Relaxed structures: Co3AuN

In Co3AuN, one Au atom in 8 was replaced by Mn or Ga. All runs used one cell of 40 atoms, in which the atoms and the lattice relaxed.

Mn substituting for Au in Co3AuN (Pm-3m), 1 in 8, spin-polarized, relaxed in PBEsol:
{"group": "Pm-3m", "cell": {"a": 7.533}, "sites": [["Au", "1b", 0.5, 0.5, 0.5], ["Au", "3c", 0, 0.5, 0.5], ["Au", "3d", 0, 0, 0.5], ["Co", "12i", 0, 0.2441, 0.2441], ["Co", "12j", 0.2499, 0.2499, 0.5], ["Mn", "1a", 0, 0, 0], ["N", "8g", 0.2501, 0.2501, 0.2501]]}

Mn substituting for Au in Co3AuN (Pm-3m), 1 in 8, spin-polarized, relaxed in r2SCAN:
{"group": "Pm-3m", "cell": {"a": 7.651}, "sites": [["Au", "1b", 0.5, 0.5, 0.5], ["Au", "3c", 0, 0.5, 0.5], ["Au", "3d", 0, 0, 0.5], ["Co", "12i", 0, 0.2449, 0.2449], ["Co", "12j", 0.2499, 0.2499, 0.5], ["Mn", "1a", 0, 0, 0], ["N", "8g", 0.251, 0.251, 0.251]]}

Ga substituting for Au in Co3AuN (Pm-3m), 1 in 8, spin-polarized, relaxed in PBEsol:
{"group": "Pm-3m", "cell": {"a": 7.531}, "sites": [["Au", "1b", 0.5, 0.5, 0.5], ["Au", "3c", 0, 0.5, 0.5], ["Au", "3d", 0, 0, 0.5], ["Co", "12i", 0, 0.2432, 0.2432], ["Co", "12j", 0.25, 0.25, 0.5], ["Ga", "1a", 0, 0, 0], ["N", "8g", 0.2503, 0.2503, 0.2503]]}

Ga substituting for Au in Co3AuN (Pm-3m), 1 in 8, spin-polarized, relaxed in r2SCAN:
{"group": "Pm-3m", "cell": {"a": 7.64}, "sites": [["Au", "1b", 0.5, 0.5, 0.5], ["Au", "3c", 0, 0.5, 0.5], ["Au", "3d", 0, 0, 0.5], ["Co", "12i", 0, 0.2436, 0.2436], ["Co", "12j", 0.2494, 0.2494, 0.5], ["Ga", "1a", 0, 0, 0], ["N", "8g", 0.251, 0.251, 0.251]]}
